Relaxed structures: HfTa4NbC6

In HfTa4NbC6, every Ta atom was replaced by Ti or W. Each began in the structure of HfTa4NbC6, and the atoms and the lattice relaxed within its symmetry.

HfTa4NbC6 (P3m1), relaxed in WC (GPAW):
{"group": "P3m1", "cell": {"a": 3.165, "c": 15.512}, "sites": [["C", "1a", 0, 0, 0.0862], ["C", "1a", 0, 0, 0.5797], ["C", "1b", "1/3", "2/3", 0.2509], ["C", "1b", "1/3", "2/3", 0.7455], ["C", "1c", "2/3", "1/3", 0.4158], ["C", "1c", "2/3", "1/3", 0.9219], ["Hf", "1a", 0, 0, 0.833], ["Nb", "1c", "2/3", "1/3", 0.6631], ["Ta", "1a", 0, 0, 0.3332], ["Ta", "1b", "1/3", "2/3", 0.0036], ["Ta", "1b", "1/3", "2/3", 0.499], ["Ta", "1c", "2/3", "1/3", 0.1681]]}

HfTa4NbC6 (P3m1), relaxed in optB88-vdW (SIESTA):
{"group": "P3m1", "cell": {"a": 3.19, "c": 15.635}, "sites": [["C", "1a", 0, 0, 0.0863], ["C", "1a", 0, 0, 0.579], ["C", "1b", "1/3", "2/3", 0.2508], ["C", "1b", "1/3", "2/3", 0.7464], ["C", "1c", "2/3", "1/3", 0.4156], ["C", "1c", "2/3", "1/3", 0.9219], ["Hf", "1a", 0, 0, 0.8331], ["Nb", "1c", "2/3", "1/3", 0.6632], ["Ta", "1a", 0, 0, 0.333], ["Ta", "1b", "1/3", "2/3", 0.0037], ["Ta", "1b", "1/3", "2/3", 0.4989], ["Ta", "1c", "2/3", "1/3", 0.168]]}

HfTi4NbC6 (P3m1), relaxed in WC (GPAW):
{"group": "P3m1", "cell": {"a": 3.106, "c": 15.138}, "sites": [["C", "1a", 0, 0, 0.0888], ["C", "1a", 0, 0, 0.5754], ["C", "1b", "1/3", "2/3", 0.251], ["C", "1b", "1/3", "2/3", 0.7448], ["C", "1c", "2/3", "1/3", 0.4131], ["C", "1c", "2/3", "1/3", 0.9265], ["Hf", "1a", 0, 0, 0.8376], ["Nb", "1c", "2/3", "1/3", 0.6595], ["Ti", "1a", 0, 0, 0.3316], ["Ti", "1b", "1/3", "2/3", 0.0087], ["Ti", "1b", "1/3", "2/3", 0.4929], ["Ti", "1c", "2/3", "1/3", 0.1701]]}

HfTi4NbC6 (P3m1), relaxed in r2SCAN (VASP):
{"group": "P3m1", "cell": {"a": 3.128, "c": 15.251}, "sites": [["C", "1a", 0, 0, 0.0883], ["C", "1a", 0, 0, 0.575], ["C", "1b", "1/3", "2/3", 0.2507], ["C", "1b", "1/3", "2/3", 0.7467], ["C", "1c", "2/3", "1/3", 0.4129], ["C", "1c", "2/3", "1/3", 0.9257], ["Hf", "1a", 0, 0, 0.8381], ["Nb", "1c", "2/3", "1/3", 0.6601], ["Ti", "1a", 0, 0, 0.3314], ["Ti", "1b", "1/3", "2/3", 0.0084], ["Ti", "1b", "1/3", "2/3", 0.4928], ["Ti", "1c", "2/3", "1/3", 0.1699]]}

HfTi4NbC6 (P3m1), relaxed in optB88-vdW (SIESTA):
{"group": "P3m1", "cell": {"a": 3.136, "c": 15.294}, "sites": [["C", "1a", 0, 0, 0.0885], ["C", "1a", 0, 0, 0.5753], ["C", "1b", "1/3", "2/3", 0.2509], ["C", "1b", "1/3", "2/3", 0.7457], ["C", "1c", "2/3", "1/3", 0.4131], ["C", "1c", "2/3", "1/3", 0.926], ["Hf", "1a", 0, 0, 0.8377], ["Nb", "1c", "2/3", "1/3", 0.6598], ["Ti", "1a", 0, 0, 0.3316], ["Ti", "1b", "1/3", "2/3", 0.0085], ["Ti", "1b", "1/3", "2/3", 0.493], ["Ti", "1c", "2/3", "1/3", 0.17]]}

HfW4NbC6 (P3m1), unstable to distortion according to a learned potential, relaxed in WC (GPAW):
{"group": "P3m1", "cell": {"a": 3.122, "c": 15.234}, "sites": [["C", "1a", 0, 0, 0.0897], ["C", "1a", 0, 0, 0.5743], ["C", "1b", "1/3", "2/3", 0.2508], ["C", "1b", "1/3", "2/3", 0.7451], ["C", "1c", "2/3", "1/3", 0.4124], ["C", "1c", "2/3", "1/3", 0.927], ["Hf", "1a", 0, 0, 0.8357], ["Nb", "1c", "2/3", "1/3", 0.6602], ["W", "1a", 0, 0, 0.3304], ["W", "1b", "1/3", "2/3", 0.0056], ["W", "1b", "1/3", "2/3", 0.498], ["W", "1c", "2/3", "1/3", 0.1709]]}

HfW4NbC6 (P3m1), unstable to distortion according to a learned potential, relaxed in r2SCAN (VASP):
{"group": "P3m1", "cell": {"a": 3.147, "c": 15.202}, "sites": [["C", "1a", 0, 0, 0.0901], ["C", "1a", 0, 0, 0.5723], ["C", "1b", "1/3", "2/3", 0.2503], ["C", "1b", "1/3", "2/3", 0.747], ["C", "1c", "2/3", "1/3", 0.4111], ["C", "1c", "2/3", "1/3", 0.9269], ["Hf", "1a", 0, 0, 0.8375], ["Nb", "1c", "2/3", "1/3", 0.6588], ["W", "1a", 0, 0, 0.3261], ["W", "1b", "1/3", "2/3", 0.0054], ["W", "1b", "1/3", "2/3", 0.4995], ["W", "1c", "2/3", "1/3", 0.1751]]}

HfW4NbC6 (P3m1), unstable to distortion according to a learned potential, relaxed in optB88-vdW (SIESTA):
{"group": "P3m1", "cell": {"a": 3.157, "c": 15.382}, "sites": [["C", "1a", 0, 0, 0.0894], ["C", "1a", 0, 0, 0.5743], ["C", "1b", "1/3", "2/3", 0.2507], ["C", "1b", "1/3", "2/3", 0.746], ["C", "1c", "2/3", "1/3", 0.4124], ["C", "1c", "2/3", "1/3", 0.9261], ["Hf", "1a", 0, 0, 0.8356], ["Nb", "1c", "2/3", "1/3", 0.6604], ["W", "1a", 0, 0, 0.3299], ["W", "1b", "1/3", "2/3", 0.0049], ["W", "1b", "1/3", "2/3", 0.4989], ["W", "1c", "2/3", "1/3", 0.1712]]}

HfW4NbC6 (P3m1), held on the lattice of HfTa4NbC6, relaxed in PBEsol (VASP):
{"group": "P3m1", "cell": {"a": 3.16, "c": 15.483}, "sites": [["C", "1a", 0, 0, 0.0898], ["C", "1a", 0, 0, 0.5738], ["C", "1b", "1/3", "2/3", 0.2507], ["C", "1b", "1/3", "2/3", 0.7456], ["C", "1c", "2/3", "1/3", 0.4121], ["C", "1c", "2/3", "1/3", 0.9269], ["Hf", "1a", 0, 0, 0.8359], ["Nb", "1c", "2/3", "1/3", 0.6602], ["W", "1a", 0, 0, 0.3296], ["W", "1b", "1/3", "2/3", 0.0052], ["W", "1b", "1/3", "2/3", 0.4986], ["W", "1c", "2/3", "1/3", 0.1715]]}

HfW4NbC6 (P3m1), held on the lattice of HfTa4NbC6, relaxed in WC (GPAW):
{"group": "P3m1", "cell": {"a": 3.165, "c": 15.512}, "sites": [["C", "1a", 0, 0, 0.0901], ["C", "1a", 0, 0, 0.5736], ["C", "1b", "1/3", "2/3", 0.2508], ["C", "1b", "1/3", "2/3", 0.745], ["C", "1c", "2/3", "1/3", 0.4118], ["C", "1c", "2/3", "1/3", 0.9274], ["Hf", "1a", 0, 0, 0.836], ["Nb", "1c", "2/3", "1/3", 0.6596], ["W", "1a", 0, 0, 0.3292], ["W", "1b", "1/3", "2/3", 0.0055], ["W", "1b", "1/3", "2/3", 0.4988], ["W", "1c", "2/3", "1/3", 0.1721]]}

HfW4NbC6 (P3m1), held on the lattice of HfTa4NbC6, relaxed in r2SCAN (VASP):
{"group": "P3m1", "cell": {"a": 3.181, "c": 15.589}, "sites": [["C", "1a", 0, 0, 0.09], ["C", "1a", 0, 0, 0.5717], ["C", "1b", "1/3", "2/3", 0.25], ["C", "1b", "1/3", "2/3", 0.7468], ["C", "1c", "2/3", "1/3", 0.4105], ["C", "1c", "2/3", "1/3", 0.9268], ["Hf", "1a", 0, 0, 0.8377], ["Nb", "1c", "2/3", "1/3", 0.6582], ["W", "1a", 0, 0, 0.3241], ["W", "1b", "1/3", "2/3", 0.0046], ["W", "1b", "1/3", "2/3", 0.5016], ["W", "1c", "2/3", "1/3", 0.178]]}

HfW4NbC6 (P3m1), held on the lattice of HfTa4NbC6, relaxed in optB88-vdW (SIESTA):
{"group": "P3m1", "cell": {"a": 3.19, "c": 15.636}, "sites": [["C", "1a", 0, 0, 0.0897], ["C", "1a", 0, 0, 0.5739], ["C", "1b", "1/3", "2/3", 0.2506], ["C", "1b", "1/3", "2/3", 0.7459], ["C", "1c", "2/3", "1/3", 0.4119], ["C", "1c", "2/3", "1/3", 0.9263], ["Hf", "1a", 0, 0, 0.8359], ["Nb", "1c", "2/3", "1/3", 0.6598], ["W", "1a", 0, 0, 0.3283], ["W", "1b", "1/3", "2/3", 0.0046], ["W", "1b", "1/3", "2/3", 0.5002], ["W", "1c", "2/3", "1/3", 0.1729]]}
